Relaxed structures: CsLiCdTe2

In CsLiCdTe2, a fraction x of the Te atoms was replaced by Se. Every composition used one cell of 10 atoms with 4 of these sites, and the atoms and the lattice relaxed.

CsLiCdTe2 (I-4m2), relaxed in AM05 (VASP):
{"group": "I-4m2", "cell": {"a": 4.633, "c": 15.77}, "sites": [["Cd", "2d", 0, 0.5, 0.75], ["Cs", "2a", 0, 0, 0], ["Li", "2c", 0, 0.5, 0.25], ["Te", "4e", 0, 0, 0.3557]]}

CsLiCdTe2 (started in I-4m2), relaxed in SOGGA (VASP):
{"group": "F222", "cell": {"a": 6.459, "b": 6.46, "c": 15.383}, "sites": [["Cd", "4d", 0.25, 0.25, 0.75], ["Cs", "4a", 0, 0, 0], ["Li", "4c", 0.25, 0.25, 0.25], ["Te", "8g", 0, 0, 0.359]]}

CsLiCdTe2 (started in I-4m2), relaxed in LDA (SIESTA):
{"group": "F222", "cell": {"a": 6.372, "b": 6.374, "c": 14.981}, "sites": [["Cd", "4d", 0.25, 0.25, 0.75], ["Cs", "4a", 0, 0, 0], ["Li", "4c", 0.25, 0.25, 0.25], ["Te", "8g", 0, 0, 0.3626]]}

Cs2Li2Cd2Te3Se (C2), relaxed in PBEsol (our DFT code):
{"group": "C2", "cell": {"a": 6.407, "b": 15.29, "c": 6.409, "beta": 90.48}, "sites": [["Cd", "4c", 0.2455, 0.2487, 0.7457], ["Cs", "2a", 0, 0.0026, 0], ["Cs", "2b", 0, 0.5034, 0.5], ["Li", "4c", 0.2416, 0.2454, 0.2581], ["Se", "2b", 0, 0.1499, 0.5], ["Te", "2a", 0, 0.358, 0], ["Te", "2a", 0, 0.6395, 0], ["Te", "2b", 0, 0.8584, 0.5]]}

CsLiCdTeSe (C2221), relaxed in PBEsol (our DFT code):
{"group": "C222_1", "cell": {"a": 6.347, "b": 15.074, "c": 6.321}, "sites": [["Cd", "4a", 0.2419, 0.5, 0.5], ["Cs", "4b", 0, 0.2494, 0.75], ["Li", "4a", 0.2349, 0.5, 0], ["Se", "4b", 0, 0.4004, 0.25], ["Te", "4b", 0, 0.1111, 0.25]]}

CsLiCdTeSe (C2221), relaxed in r2SCAN (our DFT code):
{"group": "C222_1", "cell": {"a": 6.444, "b": 15.407, "c": 6.416}, "sites": [["Cd", "4a", 0.2423, 0.5, 0.5], ["Cs", "4b", 0, 0.2494, 0.75], ["Li", "4a", 0.234, 0.5, 0], ["Se", "4b", 0, 0.4037, 0.25], ["Te", "4b", 0, 0.1085, 0.25]]}

CsLiCdTeSe (C2221), relaxed in AM05 (VASP):
{"group": "C222_1", "cell": {"a": 6.409, "b": 15.371, "c": 6.379}, "sites": [["Cd", "4a", 0.2424, 0.5, 0.5], ["Cs", "4b", 0, 0.2492, 0.75], ["Li", "4a", 0.234, 0.5, 0], ["Se", "4b", 0, 0.4032, 0.25], ["Te", "4b", 0, 0.1089, 0.25]]}

CsLiCdTeSe (C2221), relaxed in SOGGA (VASP):
{"group": "C222_1", "cell": {"a": 6.324, "b": 14.992, "c": 6.296}, "sites": [["Cd", "4a", 0.2416, 0.5, 0.5], ["Cs", "4b", 0, 0.2494, 0.75], ["Li", "4a", 0.2351, 0.5, 0], ["Se", "4b", 0, 0.3993, 0.25], ["Te", "4b", 0, 0.1116, 0.25]]}

CsLiCdTeSe (C2221), relaxed in LDA (SIESTA):
{"group": "C222_1", "cell": {"a": 6.242, "b": 14.564, "c": 6.219}, "sites": [["Cd", "4a", 0.2403, 0.5, 0.5], ["Cs", "4b", 0, 0.2493, 0.75], ["Li", "4a", 0.2361, 0.5, 0], ["Se", "4b", 0, 0.3945, 0.25], ["Te", "4b", 0, 0.1147, 0.25]]}

Cs2Li2Cd2TeSe3 (C2), relaxed in PBEsol (our DFT code):
{"group": "C2", "cell": {"a": 6.231, "b": 14.839, "c": 6.235, "beta": 90.52}, "sites": [["Cd", "4c", 0.2464, 0.248, 0.7535], ["Cs", "2a", 0, 0.0051, 0], ["Cs", "2b", 0, 0.5066, 0.5], ["Li", "4c", 0.2432, 0.2454, 0.2435], ["Se", "2a", 0, 0.3493, 0], ["Se", "2a", 0, 0.6452, 0], ["Se", "2b", 0, 0.1457, 0.5], ["Te", "2b", 0, 0.8612, 0.5]]}

Cs2Li2Cd2TeSe3 (C2), relaxed in r2SCAN (our DFT code):
{"group": "C2", "cell": {"a": 6.323, "b": 15.148, "c": 6.326, "beta": 90.46}, "sites": [["Cd", "4c", 0.2467, 0.248, 0.7534], ["Cs", "2a", 0, 0.0052, 0], ["Cs", "2b", 0, 0.5065, 0.5], ["Li", "4c", 0.2427, 0.2455, 0.2432], ["Se", "2a", 0, 0.3461, 0], ["Se", "2a", 0, 0.648, 0], ["Se", "2b", 0, 0.1487, 0.5], ["Te", "2b", 0, 0.8586, 0.5]]}

CsLiCdSe2 (I-4m2), relaxed in HSE06 (our DFT code):
{"group": "I-4m2", "cell": {"a": 4.409, "c": 14.919}, "sites": [["Cd", "2d", 0, 0.5, 0.75], ["Cs", "2a", 0, 0, 0], ["Li", "2c", 0, 0.5, 0.25], ["Se", "4e", 0, 0, 0.3508]]}

CsLiCdSe2 (I-4m2), relaxed in AM05 (VASP):
{"group": "I-4m2", "cell": {"a": 4.384, "c": 14.81}, "sites": [["Cd", "2c", 0, 0.5, 0.25], ["Cs", "2a", 0, 0, 0], ["Li", "2d", 0, 0.5, 0.75], ["Se", "4e", 0, 0, 0.3522]]}

CsLiCdSe2 (I-4m2), relaxed in SOGGA (VASP):
{"group": "I-4m2", "cell": {"a": 4.328, "c": 14.477}, "sites": [["Cd", "2d", 0, 0.5, 0.75], ["Cs", "2a", 0, 0, 0], ["Li", "2c", 0, 0.5, 0.25], ["Se", "4e", 0, 0, 0.3553]]}
